Relaxed structures: Pb7STe6

Biaxial strain was applied to Pb7STe6 in the (001) plane. Positive strain is tensile. Indices refer to the conventional cell of the ordered crystal (C2/m). On the cubic axes of the simpler crystal in which S and Te aren't told apart, (001) is of the type {311}. The atoms and the rest of the lattice relaxed, so that the only stress is the imposed one.

Pb7STe6 (C2/m), relaxed in PBEsol (Quantum ESPRESSO):
{"group": "C2/m", "cell": {"a": 14.92, "b": 4.501, "c": 13.468, "beta": 95.94}, "sites": [["Pb", "2d", 0, 0.5, 0.5], ["Pb", "4i", 0.0744, 0, 0.8005], ["Pb", "4i", 0.1281, 0.5, 0.063], ["Pb", "4i", 0.2117, 0, 0.3572], ["S", "2a", 0, 0, 0], ["Te", "4i", 0.0662, 0.5, 0.2828], ["Te", "4i", 0.1426, 0, 0.5787], ["Te", "4i", 0.2258, 0.5, 0.8611]]}

Pb7STe6 (C2/m), -0.5% biaxial strain in the (001) plane, relaxed in r2SCAN (VASP):
{"group": "C2/m", "cell": {"a": 15.071, "b": 4.546, "c": 13.721, "beta": 95.53}, "sites": [["Pb", "2d", 0, 0.5, 0.5], ["Pb", "4i", 0.0734, 0, 0.7996], ["Pb", "4i", 0.129, 0.5, 0.0637], ["Pb", "4i", 0.2127, 0, 0.3566], ["S", "2a", 0, 0, 0], ["Te", "4i", 0.0666, 0.5, 0.2828], ["Te", "4i", 0.1427, 0, 0.5779], ["Te", "4i", 0.2246, 0.5, 0.8611]]}

Pb7STe6 (C2/m), -0.5% biaxial strain in the (001) plane, relaxed in PBEsol (Quantum ESPRESSO):
{"group": "C2/m", "cell": {"a": 14.845, "b": 4.478, "c": 13.511, "beta": 95.52}, "sites": [["Pb", "2d", 0, 0.5, 0.5], ["Pb", "4i", 0.0744, 0, 0.8005], ["Pb", "4i", 0.1281, 0.5, 0.0629], ["Pb", "4i", 0.2115, 0, 0.3575], ["S", "2a", 0, 0, 0], ["Te", "4i", 0.0662, 0.5, 0.2829], ["Te", "4i", 0.1426, 0, 0.5788], ["Te", "4i", 0.2258, 0.5, 0.861]]}

Pb7STe6 (C2/m), +0.5% biaxial strain in the (001) plane, relaxed in r2SCAN (VASP):
{"group": "C2/m", "cell": {"a": 15.222, "b": 4.592, "c": 13.641, "beta": 96.28}, "sites": [["Pb", "2d", 0, 0.5, 0.5], ["Pb", "4i", 0.0732, 0, 0.7998], ["Pb", "4i", 0.1291, 0.5, 0.064], ["Pb", "4i", 0.2134, 0, 0.3562], ["S", "2a", 0, 0, 0], ["Te", "4i", 0.0666, 0.5, 0.2826], ["Te", "4i", 0.1426, 0, 0.578], ["Te", "4i", 0.2247, 0.5, 0.8611]]}

Pb7STe6 (C2/m), +0.5% biaxial strain in the (001) plane, relaxed in PBEsol (Quantum ESPRESSO):
{"group": "C2/m", "cell": {"a": 14.994, "b": 4.523, "c": 13.426, "beta": 96.36}, "sites": [["Pb", "2d", 0, 0.5, 0.5], ["Pb", "4i", 0.0744, 0, 0.8006], ["Pb", "4i", 0.1281, 0.5, 0.0631], ["Pb", "4i", 0.2119, 0, 0.357], ["S", "2a", 0, 0, 0], ["Te", "4i", 0.0662, 0.5, 0.2827], ["Te", "4i", 0.1426, 0, 0.5787], ["Te", "4i", 0.2259, 0.5, 0.8613]]}

Pb7STe6 (C2/m), +1% biaxial strain in the (001) plane, relaxed in r2SCAN (VASP):
{"group": "C2/m", "cell": {"a": 15.298, "b": 4.614, "c": 13.602, "beta": 96.64}, "sites": [["Pb", "2d", 0, 0.5, 0.5], ["Pb", "4i", 0.073, 0, 0.7999], ["Pb", "4i", 0.1292, 0.5, 0.0642], ["Pb", "4i", 0.2137, 0, 0.356], ["S", "2a", 0, 0, 0], ["Te", "4i", 0.0666, 0.5, 0.2825], ["Te", "4i", 0.1425, 0, 0.578], ["Te", "4i", 0.2249, 0.5, 0.8612]]}

Pb7STe6 (C2/m), +1% biaxial strain in the (001) plane, relaxed in PBEsol (Quantum ESPRESSO):
{"group": "C2/m", "cell": {"a": 15.069, "b": 4.546, "c": 13.385, "beta": 96.77}, "sites": [["Pb", "2d", 0, 0.5, 0.5], ["Pb", "4i", 0.0744, 0, 0.8006], ["Pb", "4i", 0.1281, 0.5, 0.0632], ["Pb", "4i", 0.2122, 0, 0.3568], ["S", "2a", 0, 0, 0], ["Te", "4i", 0.0662, 0.5, 0.2826], ["Te", "4i", 0.1425, 0, 0.5787], ["Te", "4i", 0.226, 0.5, 0.8614]]}

Pb7STe6 (C2/m), +1% biaxial strain in the (001) plane, other dimensions held, relaxed in r2SCAN (VASP):
{"group": "C2/m", "cell": {"a": 15.298, "b": 4.614, "c": 13.682, "beta": 95.96}, "sites": [["Pb", "2d", 0, 0.5, 0.5], ["Pb", "4i", 0.073, 0, 0.7998], ["Pb", "4i", 0.1293, 0.5, 0.0641], ["Pb", "4i", 0.2135, 0, 0.3562], ["S", "2a", 0, 0, 0], ["Te", "4i", 0.0666, 0.5, 0.2826], ["Te", "4i", 0.1427, 0, 0.5779], ["Te", "4i", 0.2246, 0.5, 0.8612]]}

Pb7STe6 (C2/m), +1% biaxial strain in the (001) plane, other dimensions held, relaxed in PBEsol (Quantum ESPRESSO):
{"group": "C2/m", "cell": {"a": 15.069, "b": 4.546, "c": 13.47, "beta": 96.0}, "sites": [["Pb", "2d", 0, 0.5, 0.5], ["Pb", "4i", 0.0739, 0, 0.8002], ["Pb", "4i", 0.1284, 0.5, 0.0633], ["Pb", "4i", 0.2123, 0, 0.357], ["S", "2a", 0, 0, 0], ["Te", "4i", 0.0665, 0.5, 0.2828], ["Te", "4i", 0.1425, 0, 0.5785], ["Te", "4i", 0.2255, 0.5, 0.8613]]}
